Relaxed structures: Mg3In2O6

In Mg3In2O6, every Mg atom was replaced by Zn or Cd. Each began in the structure of Mg3In2O6, and the atoms and the lattice relaxed within its symmetry.

Mg3In2O6 (R3m), relaxed in BEEF-vdW (VASP):
{"group": "R3m", "cell": {"a": 3.473, "c": 42.051}, "sites": [["In", "3a", 0, 0, 0.1373], ["In", "3a", 0, 0, 0.999], ["Mg", "3a", 0, 0, 0.2604], ["Mg", "3a", 0, 0, 0.7382], ["Mg", "3a", 0, 0, 0.8676], ["O", "3a", 0, 0, 0.0854], ["O", "3a", 0, 0, 0.1902], ["O", "3a", 0, 0, 0.308], ["O", "3a", 0, 0, 0.6917], ["O", "3a", 0, 0, 0.8071], ["O", "3a", 0, 0, 0.9149]]}

Mg3In2O6 (R3m), relaxed in PBEsol+D3 (SIESTA):
{"group": "R3m", "cell": {"a": 3.456, "c": 41.166}, "sites": [["In", "3a", 0, 0, 0.1377], ["In", "3a", 0, 0, 0.9981], ["Mg", "3a", 0, 0, 0.2591], ["Mg", "3a", 0, 0, 0.7381], ["Mg", "3a", 0, 0, 0.867], ["O", "3a", 0, 0, 0.0857], ["O", "3a", 0, 0, 0.191], ["O", "3a", 0, 0, 0.3078], ["O", "3a", 0, 0, 0.6909], ["O", "3a", 0, 0, 0.8095], ["O", "3a", 0, 0, 0.915]]}

Zn3In2O6 (R3m), relaxed in HSE06 (our DFT code):
{"group": "R3m", "cell": {"a": 3.408, "c": 41.896}, "sites": [["In", "3a", 0, 0, 0.1368], ["In", "3a", 0, 0, 0.9998], ["O", "3a", 0, 0, 0.085], ["O", "3a", 0, 0, 0.1892], ["O", "3a", 0, 0, 0.309], ["O", "3a", 0, 0, 0.6912], ["O", "3a", 0, 0, 0.8045], ["O", "3a", 0, 0, 0.916], ["Zn", "3a", 0, 0, 0.262], ["Zn", "3a", 0, 0, 0.7377], ["Zn", "3a", 0, 0, 0.8689]]}

Zn3In2O6 (R3m), relaxed in BEEF-vdW (VASP):
{"group": "R3m", "cell": {"a": 3.466, "c": 42.756}, "sites": [["In", "3a", 0, 0, 0.1367], ["In", "3a", 0, 0, 0.9999], ["O", "3a", 0, 0, 0.0849], ["O", "3a", 0, 0, 0.1891], ["O", "3a", 0, 0, 0.309], ["O", "3a", 0, 0, 0.6913], ["O", "3a", 0, 0, 0.8044], ["O", "3a", 0, 0, 0.9159], ["Zn", "3a", 0, 0, 0.2621], ["Zn", "3a", 0, 0, 0.7377], ["Zn", "3a", 0, 0, 0.8689]]}

Zn3In2O6 (R3m), relaxed in r2SCAN+D3(BJ)-ATM (our DFT code):
{"group": "R3m", "cell": {"a": 3.404, "c": 41.593}, "sites": [["In", "3a", 0, 0, 0.0005], ["In", "3a", 0, 0, 0.8631], ["O", "3a", 0, 0, 0.0839], ["O", "3a", 0, 0, 0.195], ["O", "3a", 0, 0, 0.3088], ["O", "3a", 0, 0, 0.6913], ["O", "3a", 0, 0, 0.8103], ["O", "3a", 0, 0, 0.9152], ["Zn", "3a", 0, 0, 0.1311], ["Zn", "3a", 0, 0, 0.2623], ["Zn", "3a", 0, 0, 0.7385]]}

Zn3In2O6 (R3m), relaxed in PBEsol+D3 (SIESTA):
{"group": "R3m", "cell": {"a": 3.422, "c": 41.248}, "sites": [["In", "3a", 0, 0, 0.137], ["In", "3a", 0, 0, 0.9985], ["O", "3a", 0, 0, 0.0847], ["O", "3a", 0, 0, 0.1907], ["O", "3a", 0, 0, 0.3079], ["O", "3a", 0, 0, 0.6909], ["O", "3a", 0, 0, 0.8081], ["O", "3a", 0, 0, 0.9161], ["Zn", "3a", 0, 0, 0.26], ["Zn", "3a", 0, 0, 0.7374], ["Zn", "3a", 0, 0, 0.8685]]}

Cd3In2O6 (R3m), relaxed in HSE06 (our DFT code):
{"group": "R3m", "cell": {"a": 3.549, "c": 45.178}, "sites": [["Cd", "3a", 0, 0, 0.1336], ["Cd", "3a", 0, 0, 0.2615], ["Cd", "3a", 0, 0, 0.735], ["In", "3a", 0, 0, 0.8642], ["In", "3a", 0, 0, 0.9983], ["O", "3a", 0, 0, 0.0851], ["O", "3a", 0, 0, 0.1975], ["O", "3a", 0, 0, 0.3101], ["O", "3a", 0, 0, 0.6865], ["O", "3a", 0, 0, 0.8166], ["O", "3a", 0, 0, 0.9118]]}

Cd3In2O6 (R3m), relaxed in BEEF-vdW (VASP):
{"group": "R3m", "cell": {"a": 3.623, "c": 46.145}, "sites": [["Cd", "3a", 0, 0, 0.1337], ["Cd", "3a", 0, 0, 0.2614], ["Cd", "3a", 0, 0, 0.735], ["In", "3a", 0, 0, 0.8642], ["In", "3a", 0, 0, 0.9982], ["O", "3a", 0, 0, 0.0852], ["O", "3a", 0, 0, 0.1976], ["O", "3a", 0, 0, 0.31], ["O", "3a", 0, 0, 0.6864], ["O", "3a", 0, 0, 0.8168], ["O", "3a", 0, 0, 0.9116]]}

Cd3In2O6 (R3m), relaxed in r2SCAN+D3(BJ)-ATM (our DFT code):
{"group": "R3m", "cell": {"a": 3.547, "c": 45.041}, "sites": [["Cd", "3a", 0, 0, 0.1335], ["Cd", "3a", 0, 0, 0.2615], ["Cd", "3a", 0, 0, 0.735], ["In", "3a", 0, 0, 0.8642], ["In", "3a", 0, 0, 0.9983], ["O", "3a", 0, 0, 0.085], ["O", "3a", 0, 0, 0.1975], ["O", "3a", 0, 0, 0.3101], ["O", "3a", 0, 0, 0.6865], ["O", "3a", 0, 0, 0.8165], ["O", "3a", 0, 0, 0.9118]]}

Cd3In2O6 (R3m), relaxed in PBEsol+D3 (SIESTA):
{"group": "R3m", "cell": {"a": 3.569, "c": 44.623}, "sites": [["Cd", "3a", 0, 0, 0.2643], ["Cd", "3a", 0, 0, 0.7385], ["Cd", "3a", 0, 0, 0.8665], ["In", "3a", 0, 0, 0.0014], ["In", "3a", 0, 0, 0.136], ["O", "3a", 0, 0, 0.0878], ["O", "3a", 0, 0, 0.1844], ["O", "3a", 0, 0, 0.3132], ["O", "3a", 0, 0, 0.6897], ["O", "3a", 0, 0, 0.803], ["O", "3a", 0, 0, 0.9152]]}

Cd3In2O6 (R3m), held on the lattice of Mg3In2O6, relaxed in HSE06 (our DFT code):
{"group": "R3m", "cell": {"a": 3.421, "c": 41.395}, "sites": [["Cd", "3a", 0, 0, 0.1332], ["Cd", "3a", 0, 0, 0.2619], ["Cd", "3a", 0, 0, 0.7362], ["In", "3a", 0, 0, 0.864], ["In", "3a", 0, 0, 0.9992], ["O", "3a", 0, 0, "1/12"], ["O", "3a", 0, 0, 0.1968], ["O", "3a", 0, 0, 0.3112], ["O", "3a", 0, 0, 0.6865], ["O", "3a", 0, 0, 0.8146], ["O", "3a", 0, 0, 0.9131]]}

Cd3In2O6 (R3m), held on the lattice of Mg3In2O6, relaxed in PBEsol (our DFT code):
{"group": "R3m", "cell": {"a": 3.434, "c": 41.296}, "sites": [["Cd", "3a", 0, 0, 0.1331], ["Cd", "3a", 0, 0, 0.2619], ["Cd", "3a", 0, 0, 0.7365], ["In", "3a", 0, 0, 0.864], ["In", "3a", 0, 0, 0.9993], ["O", "3a", 0, 0, 0.083], ["O", "3a", 0, 0, 0.1966], ["O", "3a", 0, 0, 0.3114], ["O", "3a", 0, 0, 0.6867], ["O", "3a", 0, 0, 0.8142], ["O", "3a", 0, 0, 0.9133]]}

Cd3In2O6 (R3m), held on the lattice of Mg3In2O6, relaxed in r2SCAN (our DFT code):
{"group": "R3m", "cell": {"a": 3.428, "c": 41.323}, "sites": [["Cd", "3a", 0, 0, 0.1331], ["Cd", "3a", 0, 0, 0.2619], ["Cd", "3a", 0, 0, 0.7365], ["In", "3a", 0, 0, 0.864], ["In", "3a", 0, 0, 0.9993], ["O", "3a", 0, 0, 0.0831], ["O", "3a", 0, 0, 0.1967], ["O", "3a", 0, 0, 0.3114], ["O", "3a", 0, 0, 0.6866], ["O", "3a", 0, 0, 0.8144], ["O", "3a", 0, 0, 0.9132]]}

Cd3In2O6 (R3m), held on the lattice of Mg3In2O6, relaxed in BEEF-vdW (VASP):
{"group": "R3m", "cell": {"a": 3.473, "c": 42.053}, "sites": [["Cd", "3a", 0, 0, 0.1332], ["Cd", "3a", 0, 0, 0.2619], ["Cd", "3a", 0, 0, 0.736], ["In", "3a", 0, 0, 0.8641], ["In", "3a", 0, 0, 0.999], ["O", "3a", 0, 0, "1/12"], ["O", "3a", 0, 0, 0.1969], ["O", "3a", 0, 0, 0.3113], ["O", "3a", 0, 0, 0.6863], ["O", "3a", 0, 0, 0.8148], ["O", "3a", 0, 0, 0.9131]]}

Cd3In2O6 (R3m), held on the lattice of Mg3In2O6, relaxed in r2SCAN+D3(BJ)-ATM (our DFT code):
{"group": "R3m", "cell": {"a": 3.421, "c": 41.181}, "sites": [["Cd", "3a", 0, 0, 0.1331], ["Cd", "3a", 0, 0, 0.2619], ["Cd", "3a", 0, 0, 0.7366], ["In", "3a", 0, 0, 0.8639], ["In", "3a", 0, 0, 0.9994], ["O", "3a", 0, 0, 0.083], ["O", "3a", 0, 0, 0.1966], ["O", "3a", 0, 0, 0.3115], ["O", "3a", 0, 0, 0.6866], ["O", "3a", 0, 0, 0.8143], ["O", "3a", 0, 0, 0.9132]]}

Cd3In2O6 (R3m), held on the lattice of Mg3In2O6, relaxed in PBEsol+D3 (SIESTA):
{"group": "R3m", "cell": {"a": 3.456, "c": 41.164}, "sites": [["Cd", "3a", 0, 0, 0.1332], ["Cd", "3a", 0, 0, 0.2617], ["Cd", "3a", 0, 0, 0.7373], ["In", "3a", 0, 0, 0.8638], ["In", "3a", 0, 0, 0.9997], ["O", "3a", 0, 0, 0.0827], ["O", "3a", 0, 0, 0.1961], ["O", "3a", 0, 0, 0.3116], ["O", "3a", 0, 0, 0.687], ["O", "3a", 0, 0, 0.8136], ["O", "3a", 0, 0, 0.9135]]}
